Relaxed structures: TlBiS2

In TlBiS2, every Tl atom was replaced by Li, Na or Ag. Each began in the structure of TlBiS2, and the atoms and the lattice relaxed within its symmetry.

TlBiS2 (R-3m), relaxed in PBE (SIESTA):
{"group": "R-3m", "cell": {"a": 4.181, "c": 22.175}, "sites": [["Bi", "3a", 0, 0, 0], ["S", "6c", 0, 0, 0.2621], ["Tl", "3b", 0, 0, 0.5]]}

LiBiS2 (R-3m), relaxed in PBE (SIESTA):
{"group": "R-3m", "cell": {"a": 3.998, "c": 18.975}, "sites": [["Bi", "3a", 0, 0, 0], ["Li", "3b", 0, 0, 0.5], ["S", "6c", 0, 0, 0.2441]]}

NaBiS2 (R-3m), relaxed in PBE (SIESTA):
{"group": "R-3m", "cell": {"a": 4.089, "c": 20.466}, "sites": [["Bi", "3a", 0, 0, 0], ["Na", "3b", 0, 0, 0.5], ["S", "6c", 0, 0, 0.2532]]}

AgBiS2 (R-3m), unstable to distortion according to a learned potential, relaxed in PBE (SIESTA):
{"group": "R-3m", "cell": {"a": 4.075, "c": 18.883}, "sites": [["Ag", "3b", 0, 0, 0.5], ["Bi", "3a", 0, 0, 0], ["S", "6c", 0, 0, 0.2451]]}
